Relaxed structures: ZrPd2Cu

In ZrPd2Cu, one Zr atom in 8 was replaced by Ti, Hf or Ta. All runs used one cell of 32 atoms, in which the atoms and the lattice relaxed.

ZrPd2Cu (Pmmn), relaxed in HSE06:
{"group": "Pmmn", "origin": 2, "cell": {"a": 4.613, "b": 5.578, "c": 4.846}, "sites": [["Cu", "2b", 0.25, 0.75, 0.8098], ["Pd", "4e", 0.25, 0.5006, 0.3246], ["Zr", "2a", 0.25, 0.25, 0.8413]]}

ZrPd2Cu (Pmmn), relaxed in HISS:
{"group": "Pmmn", "origin": 2, "cell": {"a": 4.613, "b": 5.579, "c": 4.834}, "sites": [["Cu", "2b", 0.25, 0.75, 0.8092], ["Pd", "4e", 0.25, 0.5007, 0.3238], ["Zr", "2a", 0.25, 0.25, 0.8401]]}

Ti substituting for Zr in ZrPd2Cu (Pmmn), 1 in 8, relaxed in r2SCAN:
{"group": "Imm2", "cell": {"a": 9.148, "b": 11.116, "c": 9.671}, "sites": [["Cu", "4c", 0.2462, 0.5, 0.3413], ["Cu", "4c", 0.2491, 0, 0.3461], ["Cu", "4d", 0, 0.2505, 0.6527], ["Cu", "4d", 0, 0.2531, 0.1559], ["Pd", "4d", 0, 0.1251, 0.9135], ["Pd", "4d", 0, 0.1257, 0.415], ["Pd", "4d", 0, 0.3767, 0.4075], ["Pd", "4d", 0, 0.3768, 0.9164], ["Pd", "8e", 0.2456, 0.3768, 0.0894], ["Pd", "8e", 0.2497, 0.3749, 0.5855], ["Ti", "2b", 0, 0.5, 0.1729], ["Zr", "2a", 0, 0, 0.1723], ["Zr", "2a", 0, 0, 0.6719], ["Zr", "2b", 0, 0.5, 0.6718], ["Zr", "8e", 0.2489, 0.2509, 0.8287]]}

Ti substituting for Zr in ZrPd2Cu (Pmmn), 1 in 8, relaxed in PBEsol:
{"group": "Imm2", "cell": {"a": 9.077, "b": 11.031, "c": 9.61}, "sites": [["Cu", "4c", 0.2464, 0.5, 0.3407], ["Cu", "4c", 0.2493, 0, 0.3452], ["Cu", "4d", 0, 0.2504, 0.6537], ["Cu", "4d", 0, 0.253, 0.1567], ["Pd", "4d", 0, 0.125, 0.9139], ["Pd", "4d", 0, 0.1256, 0.4154], ["Pd", "4d", 0, 0.3767, 0.4082], ["Pd", "4d", 0, 0.3769, 0.9167], ["Pd", "8e", 0.2458, 0.3766, 0.0888], ["Pd", "8e", 0.2497, 0.3747, 0.5851], ["Ti", "2b", 0, 0.5, 0.1725], ["Zr", "2a", 0, 0, 0.1722], ["Zr", "2a", 0, 0, 0.672], ["Zr", "2b", 0, 0.5, 0.6716], ["Zr", "8e", 0.249, 0.2508, 0.8288]]}

Ti substituting for Zr in ZrPd2Cu (Pmmn), 1 in 8, relaxed in HSE06:
{"group": "Imm2", "cell": {"a": 9.193, "b": 11.134, "c": 9.64}, "sites": [["Cu", "4c", 0.2467, 0.5, 0.3417], ["Cu", "4c", 0.2491, 0, 0.3457], ["Cu", "4d", 0, 0.2505, 0.6533], ["Cu", "4d", 0, 0.2527, 0.156], ["Pd", "4d", 0, 0.1253, 0.9122], ["Pd", "4d", 0, 0.126, 0.4137], ["Pd", "4d", 0, 0.3766, 0.4062], ["Pd", "4d", 0, 0.3766, 0.9152], ["Pd", "8e", 0.2458, 0.3769, 0.0903], ["Pd", "8e", 0.2497, 0.3751, 0.5868], ["Ti", "2b", 0, 0.5, 0.1713], ["Zr", "2a", 0, 0, 0.1707], ["Zr", "2a", 0, 0, 0.6702], ["Zr", "2b", 0, 0.5, 0.6705], ["Zr", "8e", 0.2489, 0.2508, 0.8302]]}

Ti substituting for Zr in ZrPd2Cu (Pmmn), 1 in 8, relaxed in HISS:
{"group": "Imm2", "cell": {"a": 9.194, "b": 11.136, "c": 9.611}, "sites": [["Cu", "4c", 0.2469, 0.5, 0.3422], ["Cu", "4c", 0.249, 0, 0.3461], ["Cu", "4d", 0, 0.2506, 0.653], ["Cu", "4d", 0, 0.2525, 0.1555], ["Pd", "4d", 0, 0.1254, 0.9117], ["Pd", "4d", 0, 0.1261, 0.4133], ["Pd", "4d", 0, 0.3766, 0.4054], ["Pd", "4d", 0, 0.3766, 0.9151], ["Pd", "8e", 0.2459, 0.377, 0.0907], ["Pd", "8e", 0.2496, 0.3752, 0.5873], ["Ti", "2b", 0, 0.5, 0.1706], ["Zr", "2a", 0, 0, 0.1701], ["Zr", "2a", 0, 0, 0.6695], ["Zr", "2b", 0, 0.5, 0.6699], ["Zr", "8e", 0.2488, 0.2508, 0.8309]]}

Hf substituting for Zr in ZrPd2Cu (Pmmn), 1 in 8, relaxed in r2SCAN:
{"group": "Imm2", "cell": {"a": 9.175, "b": 11.136, "c": 9.714}, "sites": [["Cu", "4c", 0.249, 0.5, 0.3445], ["Cu", "4c", 0.2497, 0, 0.3455], ["Cu", "4d", 0, 0.25, 0.6541], ["Cu", "4d", 0, 0.2507, 0.155], ["Hf", "2b", 0, 0.5, 0.1717], ["Pd", "4d", 0, 0.125, 0.9136], ["Pd", "4d", 0, 0.1252, 0.414], ["Pd", "4d", 0, 0.3753, 0.4122], ["Pd", "4d", 0, 0.3753, 0.9142], ["Pd", "8e", 0.249, 0.3755, 0.0872], ["Pd", "8e", 0.2499, 0.375, 0.5862], ["Zr", "2a", 0, 0, 0.1723], ["Zr", "2a", 0, 0, 0.6723], ["Zr", "2b", 0, 0.5, 0.6722], ["Zr", "8e", 0.2498, 0.2502, 0.828]]}

Hf substituting for Zr in ZrPd2Cu (Pmmn), 1 in 8, relaxed in PBEsol:
{"group": "Imm2", "cell": {"a": 9.105, "b": 11.052, "c": 9.652}, "sites": [["Cu", "4c", 0.2492, 0.5, 0.3439], ["Cu", "4c", 0.2498, 0, 0.3446], ["Cu", "4d", 0, 0.2501, 0.6551], ["Cu", "4d", 0, 0.2505, 0.1557], ["Hf", "2b", 0, 0.5, 0.1717], ["Pd", "4d", 0, 0.1249, 0.9139], ["Pd", "4d", 0, 0.1251, 0.4142], ["Pd", "4d", 0, 0.3753, 0.413], ["Pd", "4d", 0, 0.3754, 0.9145], ["Pd", "8e", 0.2493, 0.3753, 0.0866], ["Pd", "8e", 0.25, 0.3749, 0.5858], ["Zr", "2a", 0, 0, 0.1721], ["Zr", "2a", 0, 0, 0.6721], ["Zr", "2b", 0, 0.5, 0.672], ["Zr", "8e", 0.2498, 0.2502, 0.8281]]}

Hf substituting for Zr in ZrPd2Cu (Pmmn), 1 in 8, relaxed in HSE06:
{"group": "Imm2", "cell": {"a": 9.221, "b": 11.156, "c": 9.686}, "sites": [["Cu", "4c", 0.2494, 0.5, 0.3447], ["Cu", "4c", 0.2497, 0, 0.3451], ["Cu", "4d", 0, 0.25, 0.6546], ["Cu", "4d", 0, 0.2503, 0.1551], ["Hf", "2b", 0, 0.5, 0.1701], ["Pd", "4d", 0, 0.1252, 0.9122], ["Pd", "4d", 0, 0.1254, 0.4126], ["Pd", "4d", 0, 0.3749, 0.9128], ["Pd", "4d", 0, 0.3749, 0.4114], ["Pd", "8e", 0.2493, 0.3756, 0.0882], ["Pd", "8e", 0.25, 0.3753, 0.5875], ["Zr", "2a", 0, 0, 0.1707], ["Zr", "2a", 0, 0, 0.6706], ["Zr", "2b", 0, 0.5, 0.6707], ["Zr", "8e", 0.2499, 0.2502, 0.8295]]}

Hf substituting for Zr in ZrPd2Cu (Pmmn), 1 in 8, relaxed in HISS:
{"group": "Imm2", "cell": {"a": 9.222, "b": 11.157, "c": 9.661}, "sites": [["Cu", "4c", 0.2493, 0.5, 0.345], ["Cu", "4c", 0.2497, 0, 0.3455], ["Cu", "4d", 0, 0.25, 0.6542], ["Cu", "4d", 0, 0.2503, 0.1548], ["Hf", "2b", 0, 0.5, 0.1695], ["Pd", "4d", 0, 0.1253, 0.9118], ["Pd", "4d", 0, 0.1255, 0.4123], ["Pd", "4d", 0, 0.3749, 0.9124], ["Pd", "4d", 0, 0.3749, 0.4109], ["Pd", "8e", 0.2492, 0.3757, 0.0887], ["Pd", "8e", 0.25, 0.3753, 0.5879], ["Zr", "2a", 0, 0, 0.17], ["Zr", "2a", 0, 0, 0.67], ["Zr", "2b", 0, 0.5, 0.6701], ["Zr", "8e", 0.2499, 0.2502, 0.8301]]}

Ta substituting for Zr in ZrPd2Cu (Pmmn), 1 in 8, relaxed in r2SCAN:
{"group": "Imm2", "cell": {"a": 9.174, "b": 11.102, "c": 9.681}, "sites": [["Cu", "4c", 0.2464, 0.5, 0.3411], ["Cu", "4c", 0.2487, 0, 0.3448], ["Cu", "4d", 0, 0.2505, 0.6544], ["Cu", "4d", 0, 0.2535, 0.156], ["Pd", "4d", 0, 0.1252, 0.9135], ["Pd", "4d", 0, 0.1256, 0.4157], ["Pd", "4d", 0, 0.3761, 0.4092], ["Pd", "4d", 0, 0.3765, 0.9162], ["Pd", "8e", 0.2456, 0.3767, 0.0885], ["Pd", "8e", 0.25, 0.1252, 0.0855], ["Ta", "2b", 0, 0.5, 0.1729], ["Zr", "2a", 0, 0, 0.1725], ["Zr", "2a", 0, 0, 0.6724], ["Zr", "2b", 0, 0.5, 0.672], ["Zr", "8e", 0.2491, 0.2508, 0.8282]]}

Ta substituting for Zr in ZrPd2Cu (Pmmn), 1 in 8, relaxed in PBEsol:
{"group": "Imm2", "cell": {"a": 9.105, "b": 11.017, "c": 9.622}, "sites": [["Cu", "4c", 0.2467, 0.5, 0.3405], ["Cu", "4c", 0.2489, 0, 0.3439], ["Cu", "4d", 0, 0.2505, 0.6553], ["Cu", "4d", 0, 0.2533, 0.1568], ["Pd", "4d", 0, 0.1251, 0.9139], ["Pd", "4d", 0, 0.1255, 0.4158], ["Pd", "4d", 0, 0.376, 0.4101], ["Pd", "4d", 0, 0.3765, 0.9164], ["Pd", "8e", 0.246, 0.3765, 0.0878], ["Pd", "8e", 0.2499, 0.1253, 0.0852], ["Ta", "2b", 0, 0.5, 0.1729], ["Zr", "2a", 0, 0, 0.1723], ["Zr", "2a", 0, 0, 0.6724], ["Zr", "2b", 0, 0.5, 0.672], ["Zr", "8e", 0.2492, 0.2507, 0.8282]]}

Ta substituting for Zr in ZrPd2Cu (Pmmn), 1 in 8, relaxed in HSE06:
{"group": "Imm2", "cell": {"a": 9.214, "b": 11.115, "c": 9.654}, "sites": [["Cu", "4c", 0.2469, 0.5, 0.3416], ["Cu", "4c", 0.2488, 0, 0.3446], ["Cu", "4d", 0, 0.2505, 0.6546], ["Cu", "4d", 0, 0.2532, 0.156], ["Pd", "4d", 0, 0.1254, 0.9122], ["Pd", "4d", 0, 0.1258, 0.4144], ["Pd", "4d", 0, 0.3759, 0.4083], ["Pd", "4d", 0, 0.3762, 0.9151], ["Pd", "8e", 0.2455, 0.3768, 0.0892], ["Pd", "8e", 0.2499, 0.125, 0.0869], ["Ta", "2b", 0, 0.5, 0.1715], ["Zr", "2a", 0, 0, 0.171], ["Zr", "2a", 0, 0, 0.671], ["Zr", "2b", 0, 0.5, 0.6708], ["Zr", "8e", 0.2492, 0.2506, 0.8294]]}

Ta substituting for Zr in ZrPd2Cu (Pmmn), 1 in 8, relaxed in HISS:
{"group": "Imm2", "cell": {"a": 9.215, "b": 11.113, "c": 9.627}, "sites": [["Cu", "4c", 0.2469, 0.5, 0.3419], ["Cu", "4c", 0.2488, 0, 0.345], ["Cu", "4d", 0, 0.2506, 0.6543], ["Cu", "4d", 0, 0.2531, 0.1556], ["Pd", "4d", 0, 0.1255, 0.9118], ["Pd", "4d", 0, 0.126, 0.4141], ["Pd", "4d", 0, 0.3759, 0.4078], ["Pd", "4d", 0, 0.3762, 0.9148], ["Pd", "8e", 0.2453, 0.3768, 0.0896], ["Pd", "8e", 0.2498, 0.1249, 0.0872], ["Ta", "2b", 0, 0.5, 0.1709], ["Zr", "2a", 0, 0, 0.1705], ["Zr", "2a", 0, 0, 0.6704], ["Zr", "2b", 0, 0.5, 0.6703], ["Zr", "8e", 0.2493, 0.2506, 0.8299]]}
